Crystal record: KLiMnCl6 (P312)

The starting structure is a calculated one from the Alexandria database (agm005090652).

We optimised the atoms and lattice with plane-wave r2SCAN in our DFT code, keeping the symmetry. We then ran PBEsol+SOC (VASP) on the result. For comparison we relaxed it with the hybrid HSE06 (our DFT code) and PBEsol (our DFT code).

Computing times, on virtual CPUs of a shared AMD EPYC server
Method | k-points | One run
r2SCAN (our DFT code) | 4×4×4 | 78 s on 1 CPU
r2SCAN (GPAW) | 4×4×4 | not given
PBEsol (our DFT code) | 4×4×4 | 45 s on 1 CPU
PBEsol+SOC (VASP) | 4×4×4 | not given
r2SCAN+rVV10 (our DFT code) | 4×4×4 | 42 s on 1 CPU
SCAN+rVV10 (VASP) | 4×4×4 | not given
HISS (our DFT code) | 3×3×3 | 76 s on 2 CPUs
HSE06 (our DFT code) | 3×3×3 | 68 s on 2 CPUs
HSE06 (VASP) | 3×3×3 | not given
One run is the wall time to compute the 9-atom cell from scratch, at fixed geometry with those k-points, plus any analysis of its bands, orbitals and charges, which differs between methods. Semilocal runs correct the energies, forces and stresses of HISS (our DFT code), HSE06 (our DFT code) and HSE06 (VASP) for a coarse k-mesh, and a single run's time leaves them out.

The formation energy's elemental references include antiferromagnetic fcc Mn. The HSE06 k-mesh is coarse, which can put its gap about 0.1 eV off. Bulk KLiMnCl6 was computed with parallel spins. At its relaxed geometry under PBEsol, the lower of two antiparallel starts ends within 15 meV per magnetic atom, so the true order is left open.

The crystal is trigonal, P312 (No. 149), with a = 6.300 Å, c = 6.863 Å. Its sites are Li 1d (1/3, 2/3, 1/2); Cl 6l (0.6481, 0.0293, 0.307); K 1a (0, 0, 0); Mn 1f (2/3, 1/3, 1/2). K has 6 Cl at 3.13 Å; Li has 6 Cl at 2.52 Å; Mn has 6 Cl at 2.28 Å.

Band gap (eV): r2SCAN gives 1.70, HSE06 gives 2.43, PBEsol gives 1.68, PBEsol+SOC gives 1.56
Formation energy (eV/atom): r2SCAN gives −1.608, HSE06 gives −1.414, PBEsol gives −1.389
Spin moment per atom (μB): r2SCAN gives 0.33, HSE06 gives 0.33, PBEsol gives 0.33, PBEsol+SOC gives 0.33
Volume per atom (Å³): r2SCAN gives 26.21, HSE06 gives 26.89, PBEsol gives 25.61
Bulk modulus (GPa): PBEsol gives 16
Shear modulus (GPa): PBEsol gives 7
Debye temperature from elasticity (K): PBEsol gives 199
Highest TO phonon at Γ (cm⁻¹): PBEsol gives 366

In r2SCAN the valence edge is mainly Cl p; the conduction edge is mainly Cl p and Mn d. PBEsol+DMFT in the program w2dynamics has no result, as its self-consistent loop didn't settle.

At 0 K, PBEsol finds no imaginary vibration at the zone centre.